Relaxed structures: La2PdCuSb4

Biaxial strain was applied to La2PdCuSb4 in the (001) plane. Positive strain is tensile. The atoms and the rest of the lattice relaxed, so that the only stress is the imposed one.

La2PdCuSb4 (P-4m2), -3% biaxial strain in the (001) plane, relaxed in PBEsol (VASP):
{"group": "P-4m2", "cell": {"a": 4.284, "c": 10.401}, "sites": [["Cu", "1d", 0, 0, 0.5], ["La", "2g", 0, 0.5, 0.7514], ["Pd", "1c", 0.5, 0.5, 0.5], ["Sb", "1a", 0, 0, 0], ["Sb", "1b", 0.5, 0.5, 0], ["Sb", "2g", 0, 0.5, 0.3499]]}

La2PdCuSb4 (P-4m2), -1.5% biaxial strain in the (001) plane, relaxed in PBEsol (VASP):
{"group": "P-4m2", "cell": {"a": 4.35, "c": 10.202}, "sites": [["Cu", "1d", 0, 0, 0.5], ["La", "2g", 0, 0.5, 0.7484], ["Pd", "1c", 0.5, 0.5, 0.5], ["Sb", "1a", 0, 0, 0], ["Sb", "1b", 0.5, 0.5, 0], ["Sb", "2g", 0, 0.5, 0.3503]]}

La2PdCuSb4 (P-4m2), +1.5% biaxial strain in the (001) plane, relaxed in PBEsol (VASP):
{"group": "P-4m2", "cell": {"a": 4.483, "c": 9.84}, "sites": [["Cu", "1d", 0, 0, 0.5], ["La", "2g", 0, 0.5, 0.743], ["Pd", "1c", 0.5, 0.5, 0.5], ["Sb", "1a", 0, 0, 0], ["Sb", "1b", 0.5, 0.5, 0], ["Sb", "2g", 0, 0.5, 0.352]]}

La2PdCuSb4 (P-4m2), +3% biaxial strain in the (001) plane, relaxed in PBEsol (VASP):
{"group": "P-4m2", "cell": {"a": 4.549, "c": 9.697}, "sites": [["Cu", "1d", 0, 0, 0.5], ["La", "2g", 0, 0.5, 0.7413], ["Pd", "1c", 0.5, 0.5, 0.5], ["Sb", "1a", 0, 0, 0], ["Sb", "1b", 0.5, 0.5, 0], ["Sb", "2g", 0, 0.5, 0.3528]]}

La2PdCuSb4 (P-4m2), +3% biaxial strain in the (001) plane, other dimensions held, relaxed in PBEsol (VASP):
{"group": "P-4m2", "cell": {"a": 4.549, "c": 10.01}, "sites": [["Cu", "1d", 0, 0, 0.5], ["La", "2g", 0, 0.5, 0.7423], ["Pd", "1c", 0.5, 0.5, 0.5], ["Sb", "1a", 0, 0, 0], ["Sb", "1b", 0.5, 0.5, 0], ["Sb", "2g", 0, 0.5, 0.357]]}
